Trigonal Ga2BiI from first principles

Ga2BiI was modelled from Ga2PI (P3m1; itself made from GaSe by substitution) by replacing P by Bi.

How was it computed?
Structure relaxed by rVV10 in a DFT program. Also run on that structure: r2SCAN.

Computing times, on virtual CPUs of a shared Intel Xeon (Granite Rapids) server
Method | k-points | One run
rVV10 | 9×9×1 | 2.6 min on 2 CPUs
r2SCAN | 9×9×1 | 1.7 min on 2 CPUs
One run is the wall time to compute the 16-atom cell from scratch, at fixed geometry with those k-points, plus any analysis of its bands, orbitals and charges, which differs between methods.

A machine-learned potential finds that this structure, once disturbed, distorts and gains at least 74 meV per atom. The density of states is a broadened average over interpolated bands, and can be 20% or more from the value at the Fermi level itself. The formation energy's elemental references include the I2 molecule. The geometry comes from the rVV10 functional, which tends to make lattice constants too large, by up to about 3%.

Where are the atoms?
The crystal is trigonal, P3m1 (No. 156), with a = 4.385 Å, c = 35.338 Å. Its sites are Bi 1a (0, 0, 0.6809), 1c (2/3, 1/3, 0.9212), 1c (2/3, 1/3, 0.0648), 1b (1/3, 2/3, 0.4391); Ga 1b (1/3, 2/3, 0.2034), 1a (0, 0, 0.5419), 1c (2/3, 1/3, 0.7093), 1a (0, 0, 0.0296), 1b (1/3, 2/3, 0.2977), 1c (2/3, 1/3, 0.7837), 1a (0, 0, 0.9562), 1a (0, 0, 0.4672); I 1a (0, 0, 0.3464), 1a (0, 0, 0.1553), 1b (1/3, 2/3, 0.5886), 1a (0, 0, 0.8298).

What does the calculation predict?
Property | rVV10 | r2SCAN
Formation energy (eV/atom) | −0.158 | n/a
Volume per atom (Å³) | 36.78 | n/a
Density of states within 0.4 eV of E_F (states/eV per atom) | 0.35 | 0.29

It has no band gap in rVV10, and the states at the Fermi level are mainly Bi p and Ga p.